Relaxed structures: WMo3S8

A uniaxial stress strained WMo3S8 along [001]. Positive strain is tensile. Indices refer to the conventional cell of the ordered crystal (Cm). On the hexagonal axes of the simpler crystal in which Mo and W aren't told apart, [001] is of the type <10-10>. The atoms and the rest of the lattice relaxed, so that the only stress is the imposed one.

WMo3S8 (Cm), relaxed in PBE+D3(BJ):
{"group": "Cm", "cell": {"a": 24.101, "b": 3.155, "c": 5.464, "beta": 94.33}, "sites": [["Mo", "2a", 0.2498, 0, 0.75], ["Mo", "2a", 0.2498, 0.5, 0.25], ["Mo", "2a", 0.4999, 0, 0.499], ["S", "2a", 0.0651, 0.5, 0.855], ["S", "2a", 0.0651, 0, 0.355], ["S", "2a", 0.1848, 0.5, 0.5616], ["S", "2a", 0.1848, 0, 0.0617], ["S", "2a", 0.3148, 0.5, 0.605], ["S", "2a", 0.3149, 0, 0.105], ["S", "2a", 0.4346, 0.5, 0.3114], ["S", "2a", 0.4346, 0, 0.8115], ["W", "2a", 0.4998, 0.5, 0.0009]]}

WMo3S8 (Cm), relaxed in r2SCAN+D3(BJ)-ATM:
{"group": "Cm", "cell": {"a": 25.0, "b": 3.175, "c": 5.5, "beta": 94.2}, "sites": [["Mo", "2a", 0.2498, 0, 0.75], ["Mo", "2a", 0.2498, 0.5, 0.25], ["Mo", "2a", 0.4999, 0, 0.4988], ["S", "2a", 0.0622, 0.5, 0.8545], ["S", "2a", 0.0623, 0, 0.3535], ["S", "2a", 0.1875, 0.5, 0.5625], ["S", "2a", 0.1875, 0, 0.0626], ["S", "2a", 0.3121, 0.5, 0.604], ["S", "2a", 0.3121, 0, 0.104], ["S", "2a", 0.4374, 0.5, 0.3119], ["S", "2a", 0.4375, 0, 0.813], ["W", "2a", 0.4999, 0.5, 0.0011]]}

WMo3S8 (Cm), +0.5% uniaxial strain along [001], relaxed in PBE+D3(BJ):
{"group": "Cm", "cell": {"a": 24.075, "b": 3.151, "c": 5.492, "beta": 94.28}, "sites": [["Mo", "2a", 0.2498, 0, 0.7502], ["Mo", "2a", 0.2498, 0.5, 0.2502], ["Mo", "2a", 0.4999, 0, 0.4992], ["S", "2a", 0.0651, 0.5, 0.8546], ["S", "2a", 0.0651, 0, 0.3544], ["S", "2a", 0.1848, 0.5, 0.5618], ["S", "2a", 0.1848, 0, 0.062], ["S", "2a", 0.3148, 0.5, 0.6045], ["S", "2a", 0.3149, 0, 0.1044], ["S", "2a", 0.4346, 0.5, 0.3117], ["S", "2a", 0.4347, 0, 0.8118], ["W", "2a", 0.4998, 0.5, 0.0012]]}

WMo3S8 (Cm), +1% uniaxial strain along [001], relaxed in PBE+D3(BJ):
{"group": "Cm", "cell": {"a": 24.048, "b": 3.148, "c": 5.519, "beta": 94.24}, "sites": [["Mo", "2a", 0.2498, 0, 0.7504], ["Mo", "2a", 0.2498, 0.5, 0.2504], ["Mo", "2a", 0.4999, 0, 0.4994], ["S", "2a", 0.065, 0.5, 0.8541], ["S", "2a", 0.0651, 0, 0.3539], ["S", "2a", 0.1848, 0.5, 0.562], ["S", "2a", 0.1848, 0, 0.0622], ["S", "2a", 0.3148, 0.5, 0.604], ["S", "2a", 0.3148, 0, 0.104], ["S", "2a", 0.4347, 0.5, 0.3119], ["S", "2a", 0.4347, 0, 0.8121], ["W", "2a", 0.4998, 0.5, 0.0015]]}

WMo3S8 (Cm), +1.5% uniaxial strain along [001], relaxed in PBE+D3(BJ):
{"group": "Cm", "cell": {"a": 24.022, "b": 3.144, "c": 5.546, "beta": 94.2}, "sites": [["Mo", "2a", 0.2498, 0, 0.7506], ["Mo", "2a", 0.2498, 0.5, 0.2506], ["Mo", "2a", 0.4999, 0, 0.4996], ["S", "2a", 0.065, 0.5, 0.8538], ["S", "2a", 0.0651, 0, 0.3534], ["S", "2a", 0.1848, 0.5, 0.5622], ["S", "2a", 0.1848, 0, 0.0624], ["S", "2a", 0.3148, 0.5, 0.6036], ["S", "2a", 0.3148, 0, 0.1036], ["S", "2a", 0.4347, 0.5, 0.312], ["S", "2a", 0.4347, 0, 0.8124], ["W", "2a", 0.4998, 0.5, 0.0018]]}

WMo3S8 (Cm), +1.5% uniaxial strain along [001], relaxed in r2SCAN+D3(BJ)-ATM:
{"group": "Cm", "cell": {"a": 24.914, "b": 3.164, "c": 5.583, "beta": 94.06}, "sites": [["Mo", "2a", 0.2498, 0, 0.7506], ["Mo", "2a", 0.2498, 0.5, 0.2506], ["Mo", "2a", 0.4999, 0, 0.4993], ["S", "2a", 0.0622, 0.5, 0.8533], ["S", "2a", 0.0623, 0, 0.352], ["S", "2a", 0.1876, 0.5, 0.5633], ["S", "2a", 0.1876, 0, 0.0633], ["S", "2a", 0.312, 0.5, 0.6027], ["S", "2a", 0.3121, 0, 0.1027], ["S", "2a", 0.4375, 0.5, 0.3125], ["S", "2a", 0.4376, 0, 0.8139], ["W", "2a", 0.4998, 0.5, 0.0019]]}

WMo3S8 (Cm), +1.5% uniaxial strain along [001], other dimensions held, relaxed in PBE+D3(BJ):
{"group": "Cm", "cell": {"a": 24.103, "b": 3.155, "c": 5.546, "beta": 94.4}, "sites": [["Mo", "2a", 0.0001, 0.5, 0.5006], ["Mo", "2a", 0.2502, 0, 0.7495], ["Mo", "2a", 0.2502, 0.5, 0.2495], ["S", "2a", 0.065, 0.5, 0.1884], ["S", "2a", 0.0651, 0, 0.6888], ["S", "2a", 0.1854, 0.5, 0.8955], ["S", "2a", 0.1855, 0, 0.3955], ["S", "2a", 0.3149, 0.5, 0.9384], ["S", "2a", 0.3149, 0, 0.4385], ["S", "2a", 0.4352, 0.5, 0.6457], ["S", "2a", 0.4352, 0, 0.1453], ["W", "2a", 0.0002, 0, 0.9984]]}
